Relaxed structures: VO2

In VO2, every V atom was replaced by Ti, Nb or Sn. Each began in the structure of VO2, and the atoms and the lattice relaxed within its symmetry.

NbO2 (C2/m), relaxed in PBE:
{"group": "C2/m", "cell": {"a": 13.271, "b": 3.887, "c": 6.872, "beta": 111.29}, "sites": [["Nb", "4i", 0.0897, 0.5, 0.6575], ["Nb", "4i", 0.1927, 0.5, 0.2659], ["O", "4i", 0.0635, 0.5, 0.3344], ["O", "4i", 0.1382, 0.5, 0.987], ["O", "4i", 0.1387, 0, 0.6739], ["O", "4i", 0.2345, 0, 0.3432]]}

NbO2 (C2/m), held on the lattice of VO2, relaxed in PBE:
{"group": "C2/m", "cell": {"a": 11.998, "b": 3.714, "c": 6.433, "beta": 106.96}, "sites": [["Nb", "4i", 0.1007, 0.5, 0.6482], ["Nb", "4i", 0.2069, 0.5, 0.2606], ["O", "4i", 0.0575, 0.5, 0.315], ["O", "4i", 0.1073, 0, 0.7007], ["O", "4i", 0.1573, 0.5, 0.9766], ["O", "4i", 0.2202, 0, 0.3648]]}
